Tetragonal AuLi2S2 from first principles

This crystal was built from AuAg2S2 (I4/mmm) by replacing Ag by Li.

Method
We optimised the atoms and lattice with plane-wave r2SCAN+D3(BJ) in VASP, keeping the symmetry. For comparison we relaxed it with rev-vdW-DF2 (VASP).

Computing times, on virtual CPUs of a shared Intel Xeon server
Method | k-points | One run
r2SCAN+D3(BJ) (VASP) | 10×10×10 | not given
r2SCAN+D3(BJ) (GPAW) | 10×10×10 | 4.8 min on 8 CPUs
rev-vdW-DF2 (VASP) | 10×10×10 | not given
One run is the wall time to compute the 5-atom cell from scratch, at fixed geometry with those k-points, plus any analysis of its bands, orbitals and charges, which differs between methods.

A machine-learned potential finds that this structure, once disturbed, distorts and gains at least 33 meV per atom. The formation energy's elemental references include the S8 molecule. The density of states is a broadened average over interpolated bands, and can be 20% or more from the value at the Fermi level itself.

Structure
The crystal is tetragonal (I4/mmm). Its primitive cell in POSCAR format:
AuLi2S2
1.0
0 -3.4972 0
-3.4972 0 0
1.7486 -1.7486 -7.3407
S Li Au
2 2 1
Direct
0.1532 0.8468 0.6936
0.8468 0.1532 0.3064
0.3277 0.6723 0.3446
0.6723 0.3277 0.6554
0 0 0

Properties
Formation energy (eV/atom): r2SCAN+D3(BJ) gives −0.863, rev-vdW-DF2 gives −0.791
Volume per atom (Å³): r2SCAN+D3(BJ) gives 17.96, rev-vdW-DF2 gives 18.43
Density of states at E_F (states/eV per atom): r2SCAN+D3(BJ) gives 0.34, rev-vdW-DF2 gives 0.38

It has no band gap in r2SCAN+D3(BJ), and the states at the Fermi level are mainly S p and Au d. Local-orbital vdW-DF in the program SIESTA disagrees on the volume per atom, giving 19.98 Å³.